Orthorhombic GaAl3SbPAs2 from first principles

This crystal was built from GaAl3P2As2 (Amm2; itself made from AlAs by substitution) by replacing 50% of the P by Sb in an ordered pattern, then rearranging the Sb and P atoms into a pattern of space group Imm2.

The geometry is from HSE06 (our DFT code, 420 eV cutoff) under symmetry constraints. Values from r2SCAN (our DFT code) follow a separate relaxation.

Computing times, on virtual CPUs of a shared AMD EPYC server
Method | k-points | One run
HSE06 (our DFT code) | 4×4×4 | 2.8 min on 4 CPUs
HSE06 (VASP) | 2×2×2 | not given
r2SCAN (our DFT code) | 4×4×4 | 2.3 min on 1 CPU
r2SCAN+D3(BJ) (our DFT code) | 4×4×4 | 75 s on 1 CPU
DD-r2SCANH (VASP) | 3×3×3 | not given
One run is the wall time to compute the 16-atom cell from scratch, at fixed geometry with those k-points, plus any analysis of its bands, orbitals and charges, which differs between methods. One run of DD-r2SCANH (VASP) leaves out the run for its permittivity. Semilocal runs correct the energies, forces and stresses of HSE06 (VASP) for a coarse k-mesh, and a single run's time leaves them out.

Spin-orbit coupling is left out of the properties listed below, though the crystal holds Sb. The formation energy's elemental references include orthorhombic P.

The crystal is orthorhombic (Imm2). Its primitive cell in extended XYZ format, in Å:
16
Lattice="5.745 4.0663 -4.0687 -5.745 -4.0663 -4.0687 -5.745 4.0663 4.0687" pbc="T T T"
Al -2.902 -2.033 -2.154
Al -2.892 2.033 -1.922
Al -2.902 -2.033 -5.983
Al -2.892 2.033 1.922
Al -5.72 0.106 0
Al -5.72 3.96 0
Sb -1.454 6.1 0
Sb -1.438 2.033 -4.069
P -1.428 2.033 0
P -7.178 2.033 0
Ga -5.725 -3.975 -4.069
Ga -5.725 -0.091 -4.069
As -4.305 0 -2.031
As -4.305 4.066 -2.031
As 1.44 4.067 -2.037
As -4.305 4.066 2.031

At 0 K, PBEsol in our DFT code finds no imaginary vibration at the zone centre. In HSE06 another ordering, of space group Amm2, lies 7 meV/atom lower.

Method | Band gap (eV) | Formation energy (eV/atom) | Volume per atom (Å³)
HSE06 | 1.19 | −0.488 | 23.76
r2SCAN | 0.90 | −0.486 | 23.74

In HSE06 the gap is direct in this ordered cell; the valence edge is mainly Sb p and As p. PBEsol in our DFT code disagrees on the band gap, giving 0.47 eV. Local-orbital PBEsol in the program SIESTA disagrees on the band gap, giving 0.53 eV.